Relaxed structures from a DFT study of As on O's site in MgO (Fm-3m)

They can include metastable forms, forms that only their symmetry keeps from distorting, and reference structures, such as a clean host or a free molecule. Many lattices were held, and may come from another functional.

A supercell with the defect (1 As, 32 Mg and 31 O atoms, charge -1), relaxed in r2SCAN:
64
Lattice="0 8.3859 0 -8.3859 0 0 0 0 8.3859" pbc="T T T"
Mg -8.381 0.009 0.007
Mg -4.201 0.009 0.007
Mg -8.381 4.188 0.007
Mg -4.201 4.188 0.007
As -6.291 2.098 2.097
Mg -4.02 2.098 2.096
O -2.098 2.098 2.097
Mg -0.177 2.098 2.096
Mg -2.098 4.244 2.096
O -4.114 4.275 2.096
O -0.082 4.275 2.096
Mg -6.291 4.369 2.096
O -6.291 6.291 2.097
Mg -4.145 6.291 2.096
O -2.098 6.291 2.096
Mg -0.051 6.291 2.096
Mg -6.291 8.212 2.097
O -4.114 8.307 2.096
Mg -2.098 8.338 2.097
O -0.082 8.307 2.096
Mg -8.38 0.009 4.186
Mg -4.202 0.009 4.186
Mg -2.098 2.098 4.243
Mg -8.38 4.187 4.186
Mg -4.201 4.187 4.186
O -2.098 4.204 4.202
Mg -6.291 6.29 4.243
O -4.185 6.291 4.202
Mg -2.098 6.291 4.201
O -0.011 6.291 4.202
O -2.098 8.378 4.202
O -4.114 2.098 4.274
O -0.082 2.098 4.274
O -6.291 4.275 4.274
O -6.291 8.307 4.274
Mg -6.292 2.098 4.368
O -6.291 2.098 6.29
Mg -4.145 2.098 6.29
O -2.098 2.098 6.29
Mg -0.051 2.098 6.29
Mg -6.291 4.244 6.29
O -4.185 4.204 6.29
Mg -2.098 4.203 6.289
O -0.011 4.204 6.29
O -6.291 6.291 6.29
Mg -4.186 6.291 6.289
O -2.098 6.291 6.289
Mg -0.01 6.291 6.289
Mg -6.291 8.338 6.29
O -4.185 8.378 6.289
Mg -2.098 8.379 6.289
O -0.011 8.378 6.29
Mg -6.291 2.098 8.211
O -4.114 2.098 8.306
Mg -2.099 2.098 8.336
O -0.083 2.098 8.306
O -6.291 4.275 8.306
Mg -6.291 6.291 8.337
O -6.291 8.307 8.306
O -2.098 4.204 8.376
O -4.185 6.291 8.376
Mg -2.098 6.291 8.377
O -0.011 6.291 8.376
O -2.098 8.378 8.376

A supercell with the defect (1 As, 108 Mg and 107 O atoms, charge -1), relaxed in r2SCAN:
216
Lattice="0 12.5789 0 -12.5789 0 0 0 0 12.5789" pbc="T T T"
Mg -12.57 0.009 0.009
Mg -8.395 0.009 0.009
Mg -12.571 4.185 0.009
Mg -8.395 4.185 0.009
As -10.483 2.097 2.097
Mg -8.19 2.097 2.097
O -6.229 2.097 2.097
Mg -4.193 2.097 2.097
O -2.158 2.097 2.097
Mg -0.197 2.098 2.096
Mg -6.26 4.229 2.097
O -4.193 4.208 2.097
Mg -2.127 4.229 2.097
O -8.289 4.291 2.096
O -0.098 4.291 2.096
Mg -10.483 4.389 2.096
Mg -8.351 6.319 2.097
O -6.26 6.319 2.097
Mg -4.193 6.307 2.097
O -2.126 6.319 2.097
Mg -0.036 6.319 2.097
O -10.483 6.351 2.096
Mg -10.483 8.386 2.096
O -8.372 8.386 2.096
Mg -6.273 8.386 2.096
O -4.193 8.386 2.096
Mg -2.114 8.386 2.096
O -0.015 8.386 2.096
O -10.483 10.422 2.097
Mg -8.351 10.453 2.096
O -6.26 10.453 2.096
Mg -4.193 10.466 2.096
O -2.126 10.453 2.096
Mg -0.036 10.453 2.096
Mg -10.483 12.383 2.097
O -8.289 12.481 2.096
Mg -6.26 12.543 2.096
Mg -2.126 12.544 2.096
O -0.098 12.481 2.096
O -4.193 12.565 2.096
Mg -12.57 0.009 4.184
Mg -8.395 0.009 4.184
Mg -6.26 2.097 4.229
O -4.193 2.097 4.207
Mg -2.126 2.097 4.229
Mg -12.571 4.185 4.184
Mg -8.395 4.185 4.184
O -6.268 4.205 4.204
Mg -4.193 4.203 4.203
O -2.118 4.205 4.204
Mg -10.483 6.32 4.229
O -8.375 6.311 4.204
Mg -6.286 6.293 4.2
O -4.193 6.298 4.201
Mg -2.1 6.293 4.2
O -0.012 6.311 4.204
O -10.483 8.386 4.207
Mg -8.377 8.387 4.203
O -6.282 8.387 4.201
Mg -4.193 8.387 4.199
O -2.105 8.386 4.201
Mg -0.01 8.386 4.203
Mg -10.483 10.453 4.229
O -8.375 10.462 4.204
Mg -6.287 10.48 4.199
O -4.193 10.475 4.201
Mg -2.1 10.48 4.199
O -0.012 10.461 4.204
O -6.269 12.568 4.204
Mg -4.193 12.57 4.202
O -2.118 12.568 4.204
O -8.288 2.097 4.291
O -0.098 2.097 4.291
O -10.483 4.291 4.291
O -10.483 12.481 4.291
Mg -10.483 2.097 4.389
Mg -8.35 2.097 6.319
O -6.26 2.097 6.319
Mg -4.193 2.097 6.306
O -2.126 2.097 6.319
Mg -0.036 2.097 6.319
Mg -10.483 4.229 6.319
O -8.375 4.205 6.311
Mg -6.286 4.2 6.293
O -4.193 4.201 6.298
Mg -2.1 4.2 6.293
O -0.012 4.205 6.311
O -10.483 6.319 6.319
Mg -8.38 6.294 6.293
O -6.284 6.296 6.296
Mg -4.193 6.293 6.293
O -2.103 6.296 6.296
Mg -0.007 6.293 6.293
Mg -10.483 8.386 6.306
O -8.379 8.387 6.298
Mg -6.287 8.387 6.293
O -4.194 8.387 6.295
Mg -2.1 8.387 6.293
O -0.009 8.386 6.298
O -10.483 10.453 6.319
Mg -8.38 10.48 6.293
O -6.284 10.477 6.295
Mg -4.194 10.48 6.293
O -2.103 10.477 6.295
Mg -0.007 10.479 6.293
Mg -10.483 12.544 6.319
O -8.375 12.568 6.311
Mg -6.287 12.573 6.293
O -4.193 12.572 6.297
Mg -2.1 12.573 6.293
O -0.012 12.568 6.311
O -10.483 2.097 6.351
Mg -10.483 2.097 8.386
O -8.372 2.097 8.386
Mg -6.273 2.097 8.386
O -4.193 2.097 8.386
Mg -2.114 2.097 8.386
O -0.015 2.097 8.386
O -10.483 4.208 8.386
Mg -8.376 4.203 8.386
O -6.282 4.201 8.386
Mg -4.193 4.199 8.386
O -2.105 4.201 8.386
Mg -0.01 4.203 8.386
Mg -10.483 6.307 8.386
O -8.378 6.298 8.386
Mg -6.287 6.293 8.386
O -4.193 6.295 8.386
Mg -2.1 6.293 8.386
O -0.008 6.298 8.386
O -10.483 8.386 8.386
Mg -8.381 8.386 8.386
O -6.285 8.386 8.386
Mg -4.194 8.386 8.386
O -2.103 8.386 8.386
Mg -0.006 8.386 8.386
Mg -10.483 10.466 8.386
O -8.379 10.475 8.386
Mg -6.287 10.48 8.386
O -4.194 10.478 8.386
Mg -2.1 10.48 8.386
O -0.009 10.475 8.386
O -10.483 12.565 8.386
Mg -8.377 12.57 8.386
O -6.282 12.572 8.386
Mg -4.194 12.574 8.386
O -2.105 12.572 8.386
Mg -0.01 12.57 8.386
O -10.483 2.097 10.421
Mg -8.35 2.097 10.453
O -6.26 2.097 10.453
Mg -4.193 2.097 10.466
O -2.126 2.097 10.453
Mg -0.036 2.097 10.453
Mg -10.483 4.229 10.453
O -8.375 4.205 10.461
Mg -6.286 4.2 10.479
O -4.193 4.201 10.474
Mg -2.1 4.2 10.479
O -0.012 4.205 10.461
O -10.483 6.319 10.453
Mg -8.38 6.293 10.479
O -6.284 6.296 10.477
Mg -4.193 6.293 10.479
O -2.103 6.296 10.476
Mg -0.007 6.293 10.479
Mg -10.483 8.386 10.466
O -8.379 8.386 10.474
Mg -6.287 8.386 10.479
O -4.194 8.386 10.477
Mg -2.1 8.386 10.479
O -0.009 8.386 10.474
O -10.483 10.453 10.453
Mg -8.38 10.479 10.479
O -6.284 10.477 10.476
Mg -4.194 10.479 10.479
O -2.103 10.477 10.476
Mg -0.007 10.479 10.479
Mg -10.483 12.544 10.453
O -8.375 12.568 10.461
Mg -6.287 12.573 10.479
O -4.194 12.571 10.474
Mg -2.1 12.573 10.479
O -0.012 12.568 10.461
Mg -10.483 2.097 12.382
O -8.288 2.097 12.481
Mg -6.26 2.097 12.543
Mg -2.126 2.097 12.543
O -0.098 2.097 12.481
O -10.483 4.291 12.481
Mg -10.483 6.32 12.543
Mg -10.483 10.453 12.543
O -10.483 12.481 12.481
O -4.193 2.097 12.565
O -6.268 4.205 12.568
Mg -4.193 4.203 12.569
O -2.118 4.204 12.568
O -8.375 6.311 12.568
Mg -6.286 6.293 12.573
O -4.193 6.298 12.571
Mg -2.1 6.293 12.572
O -0.012 6.311 12.568
O -10.483 8.386 12.564
Mg -8.377 8.386 12.569
O -6.282 8.386 12.571
Mg -4.193 8.386 12.573
O -2.105 8.386 12.571
Mg -0.01 8.386 12.569
O -8.375 10.461 12.568
Mg -6.287 10.479 12.572
O -4.194 10.475 12.571
Mg -2.1 10.479 12.572
O -0.012 10.461 12.567
O -6.269 12.568 12.568
Mg -4.193 12.57 12.569
O -2.118 12.568 12.567

A supercell with the defect (1 As, 32 Mg and 31 O atoms, charge -1), relaxed in HSE06 with r2SCAN's correction to the forces for the k-mesh:
64
Lattice="0 8.3936 0 -8.3936 0 0 0 0 8.3936" pbc="T T T"
Mg -8.388 0.009 0.007
Mg -4.206 0.009 0.007
Mg -8.388 4.191 0.007
Mg -4.205 4.191 0.007
As -6.297 2.1 2.099
Mg -4.022 2.1 2.098
O -2.1 2.1 2.098
Mg -0.178 2.1 2.098
Mg -2.1 4.249 2.098
O -4.117 4.279 2.098
O -0.082 4.279 2.098
Mg -6.297 4.375 2.098
O -6.297 6.297 2.098
Mg -4.147 6.296 2.098
O -2.1 6.297 2.098
Mg -0.053 6.296 2.098
Mg -6.297 8.219 2.099
O -4.118 8.314 2.098
Mg -2.1 8.344 2.098
O -0.082 8.314 2.098
Mg -8.388 0.009 4.19
Mg -4.206 0.009 4.19
Mg -2.1 2.1 4.248
Mg -8.388 4.191 4.19
Mg -4.206 4.191 4.19
O -2.1 4.208 4.206
Mg -6.297 6.296 4.248
O -4.189 6.297 4.206
Mg -2.1 6.297 4.206
O -0.011 6.297 4.206
O -2.1 8.386 4.206
O -4.117 2.1 4.278
O -0.082 2.1 4.278
O -6.297 4.279 4.278
O -6.297 8.314 4.278
Mg -6.297 2.1 4.374
O -6.297 2.1 6.296
Mg -4.147 2.1 6.295
O -2.1 2.1 6.295
Mg -0.053 2.1 6.296
Mg -6.297 4.249 6.296
O -4.189 4.208 6.295
Mg -2.1 4.208 6.295
O -0.011 4.208 6.295
O -6.297 6.297 6.295
Mg -4.189 6.297 6.295
O -2.1 6.297 6.295
Mg -0.011 6.297 6.295
Mg -6.297 8.344 6.296
O -4.189 8.386 6.295
Mg -2.1 8.386 6.295
O -0.011 8.386 6.295
Mg -6.296 2.099 8.218
O -4.118 2.1 8.313
Mg -2.1 2.1 8.343
O -0.082 2.1 8.313
O -6.297 4.279 8.313
Mg -6.297 6.296 8.343
O -6.297 8.314 8.313
O -2.1 4.208 8.384
O -4.189 6.297 8.384
Mg -2.1 6.297 8.384
O -0.011 6.297 8.384
O -2.1 8.386 8.384

A supercell with the defect (1 As, 32 Mg and 31 O atoms, charge -1), relaxed in PBEsol with r2SCAN's correction to the forces for the k-mesh:
64
Lattice="0 8.4158 0 -8.4158 0 0 0 0 8.4158" pbc="T T T"
Mg -8.41 0.01 0.008
Mg -4.217 0.01 0.008
Mg -8.41 4.202 0.008
Mg -4.217 4.201 0.008
As -6.313 2.105 2.104
Mg -4.033 2.105 2.104
O -2.105 2.105 2.104
Mg -0.178 2.106 2.103
O -4.13 4.288 2.104
Mg -2.105 4.26 2.104
O -0.081 4.289 2.104
Mg -6.314 4.386 2.104
O -6.313 6.313 2.104
Mg -4.159 6.313 2.104
O -2.105 6.313 2.104
Mg -0.052 6.313 2.104
Mg -6.313 8.24 2.104
O -4.13 8.337 2.104
O -0.081 8.338 2.104
Mg -2.105 8.367 2.104
Mg -8.409 0.01 4.2
Mg -4.218 0.01 4.2
Mg -8.409 4.202 4.2
Mg -4.218 4.201 4.2
O -2.106 4.219 4.217
O -4.201 6.313 4.217
Mg -2.106 6.314 4.216
O -0.011 6.313 4.217
O -2.105 8.409 4.217
O -4.13 2.106 4.288
Mg -2.105 2.106 4.259
O -0.081 2.106 4.288
O -6.314 4.289 4.288
Mg -6.313 6.313 4.259
O -6.313 8.338 4.287
Mg -6.314 2.106 4.385
O -6.313 2.105 6.312
Mg -4.159 2.106 6.312
O -2.105 2.106 6.312
Mg -0.052 2.106 6.312
O -4.201 4.219 6.312
Mg -2.106 4.218 6.312
O -0.011 4.219 6.312
Mg -6.313 4.26 6.312
O -6.314 6.313 6.312
Mg -4.201 6.314 6.312
O -2.106 6.314 6.312
Mg -0.01 6.314 6.312
Mg -6.313 8.367 6.312
O -4.201 8.409 6.312
Mg -2.106 8.409 6.312
O -0.011 8.409 6.312
Mg -6.313 2.105 8.239
O -4.13 2.106 8.337
O -0.081 2.106 8.336
O -6.314 4.289 8.337
O -6.313 8.337 8.336
Mg -2.106 2.106 8.365
O -2.106 4.219 8.407
Mg -6.314 6.313 8.365
O -4.201 6.313 8.407
Mg -2.106 6.314 8.407
O -0.011 6.313 8.407
O -2.106 8.409 8.407
